Crystal record: Mn3Fe3GaSi (R3m)

The starting structure is that of Fe3Si (Fm-3m), with half of the Fe replaced by Mn and half of the Si replaced by Ga in one ordered arrangement.

Method
Structure relaxed by PBE in the program GPAW. Also run on that structure: LAK (VASP). Relaxed separately: the machine-learned potential MACE-MPA-0.

Computing times, on virtual CPUs of a shared server
Method | k-points | One run
PBE (GPAW) | 10×10×10 | 21 min on 8 CPUs
LAK (VASP) | 10×10×10 | not given
MACE-MPA-0 | n/a | under 1 s on 1 CPU
One run is the wall time to compute the 8-atom cell from scratch, at fixed geometry with those k-points, plus any analysis of its bands, orbitals and charges, which differs between methods.

The density of states is a broadened average over interpolated bands, and can be 20% or more from the value at the Fermi level itself. The formation energy's elemental references include antiferromagnetic fcc Mn. The spins were started parallel, and another order may lie lower. The k-mesh alone can make changes of about 3% in the density of states, so its trend here is hardly resolved.

Structure
The crystal is trigonal (R3m). Its primitive cell in extended XYZ format, in Å:
8
Lattice="0 -3.4853 -2.0123 0 3.4853 -2.0123 6.6251 1.1618 2.0123" pbc="T T T"
Si 3.375 2.324 0
Mn 0.951 -1.162 -2.012
Mn 2.526 0 0
Mn 1.622 1.162 -2.012
Fe 4.049 1.162 -2.012
Fe 5.745 2.324 0
Fe 4.978 0 0
Ga 6.568 1.162 -2.012

Properties
Property | Method and value
Formation energy (eV/atom) | MACE-MPA-0 gives −0.189
Spin moment per atom (μB) | LAK gives 1.85
Volume per atom (Å³) | MACE-MPA-0 gives 11.72
Bulk modulus (GPa) | MACE-MPA-0 gives 163
Density of states at E_F (states/eV per atom) | LAK gives 0.55

Stability
At 0 K, MACE-MPA-0 finds no imaginary vibration in a supercell of 32 atoms.